Relaxed structures: TiCu

In TiCu, every Cu atom was replaced by Co, Rh or Ag. Each began in the structure of TiCu, and the atoms and the lattice relaxed within its symmetry.

TiCo (P4/nmm), unstable to distortion according to a learned potential, relaxed in PBEsol (Quantum ESPRESSO):
{"group": "P4/nmm", "origin": 2, "cell": {"a": 3.107, "c": 5.417}, "sites": [["Co", "2c", 0.25, 0.25, 0.8505], ["Ti", "2c", 0.25, 0.25, 0.3229]]}

TiCo (P4/nmm), unstable to distortion according to a learned potential, relaxed in LDA (VASP):
{"group": "P4/nmm", "origin": 2, "cell": {"a": 3.071, "c": 5.37}, "sites": [["Co", "2c", 0.25, 0.25, 0.851], ["Ti", "2c", 0.25, 0.25, 0.3231]]}

TiRh (P4/nmm), unstable to distortion according to a learned potential, relaxed in PBEsol (Quantum ESPRESSO):
{"group": "P4/nmm", "origin": 2, "cell": {"a": 3.214, "c": 5.802}, "sites": [["Rh", "2c", 0.25, 0.25, 0.8413], ["Ti", "2c", 0.25, 0.25, 0.3401]]}

TiRh (P4/nmm), unstable to distortion according to a learned potential, relaxed in LDA (VASP):
{"group": "P4/nmm", "origin": 2, "cell": {"a": 3.086, "c": 6.009}, "sites": [["Rh", "2c", 0.25, 0.25, 0.8456], ["Ti", "2c", 0.25, 0.25, 0.3569]]}

TiAg (P4/nmm), relaxed in LDA (VASP):
{"group": "P4/nmm", "origin": 2, "cell": {"a": 3.198, "c": 6.209}, "sites": [["Ag", "2c", 0.25, 0.25, 0.8713], ["Ti", "2c", 0.25, 0.25, 0.3724]]}

TiAg (P4/nmm), held on the lattice of TiCu, relaxed in LDA (VASP):
{"group": "P4/nmm", "origin": 2, "cell": {"a": 3.043, "c": 5.782}, "sites": [["Ag", "2c", 0.25, 0.25, 0.8706], ["Ti", "2c", 0.25, 0.25, 0.3736]]}
